Relaxed structures: CoAgAl2

Biaxial strain was applied to CoAgAl2 in the (001) plane. Positive strain is tensile. Indices refer to the conventional cell of the ordered crystal (P4/mmm). The atoms and the rest of the lattice relaxed, so that the only stress is the imposed one.

CoAgAl2 (P4/mmm), -1% biaxial strain in the (001) plane, spin-polarized, relaxed in PBEsol (VASP):
{"group": "P4/mmm", "cell": {"a": 2.821, "c": 6.821}, "sites": [["Ag", "1b", 0, 0, 0.5], ["Al", "2h", 0.5, 0.5, 0.2068], ["Co", "1a", 0, 0, 0]]}

CoAgAl2 (P4/mmm), -2% biaxial strain in the (001) plane, spin-polarized, relaxed in PBEsol (VASP):
{"group": "P4/mmm", "cell": {"a": 2.793, "c": 6.92}, "sites": [["Ag", "1b", 0, 0, 0.5], ["Al", "2h", 0.5, 0.5, 0.2059], ["Co", "1a", 0, 0, 0]]}

CoAgAl2 (P4/mmm), -3% biaxial strain in the (001) plane, spin-polarized, relaxed in PBEsol (VASP):
{"group": "P4/mmm", "cell": {"a": 2.764, "c": 7.022}, "sites": [["Ag", "1b", 0, 0, 0.5], ["Al", "2h", 0.5, 0.5, 0.2055], ["Co", "1a", 0, 0, 0]]}

CoAgAl2 (P4/mmm), -3% biaxial strain in the (001) plane, other dimensions held, spin-polarized, relaxed in PBEsol (VASP):
{"group": "P4/mmm", "cell": {"a": 2.764, "c": 6.704}, "sites": [["Ag", "1b", 0, 0, 0.5], ["Al", "2h", 0.5, 0.5, 0.2092], ["Co", "1a", 0, 0, 0]]}
